Relaxed structures: HfNBr

Hydrostatic pressure was applied to HfNBr. The atoms and the lattice relaxed at each pressure.

HfNBr (Pmmn), relaxed in PBE+D3(BJ) (VASP):
{"group": "Pmmn", "origin": 2, "cell": {"a": 3.553, "b": 4.104, "c": 8.624}, "sites": [["Br", "2a", 0.25, 0.25, 0.6597], ["Hf", "2b", 0.25, 0.75, 0.0998], ["N", "2a", 0.25, 0.25, 0.0361]]}

HfNBr (Pmmn), at 2 GPa, relaxed in PBE+D3(BJ) (VASP):
{"group": "Pmmn", "origin": 2, "cell": {"a": 3.534, "b": 4.088, "c": 8.254}, "sites": [["Br", "2a", 0.25, 0.25, 0.6467], ["Hf", "2b", 0.25, 0.75, 0.1041], ["N", "2a", 0.25, 0.25, 0.0387]]}

HfNBr (Pmmn), at 4 GPa, relaxed in PBE+D3(BJ) (VASP):
{"group": "Pmmn", "origin": 2, "cell": {"a": 3.517, "b": 4.076, "c": 8.035}, "sites": [["Br", "2a", 0.25, 0.25, 0.6391], ["Hf", "2b", 0.25, 0.75, 0.1067], ["N", "2a", 0.25, 0.25, 0.0406]]}

HfNBr (Pmmn), at 6 GPa, relaxed in PBE+D3(BJ) (VASP):
{"group": "Pmmn", "origin": 2, "cell": {"a": 3.501, "b": 4.067, "c": 7.867}, "sites": [["Br", "2a", 0.25, 0.25, 0.6336], ["Hf", "2b", 0.25, 0.75, 0.1086], ["N", "2a", 0.25, 0.25, 0.0423]]}

HfNBr (Pmmn), at 8 GPa, relaxed in PBE+D3(BJ) (VASP):
{"group": "Pmmn", "origin": 2, "cell": {"a": 3.487, "b": 4.059, "c": 7.727}, "sites": [["Br", "2a", 0.25, 0.25, 0.6291], ["Hf", "2b", 0.25, 0.75, 0.1101], ["N", "2a", 0.25, 0.25, 0.044]]}
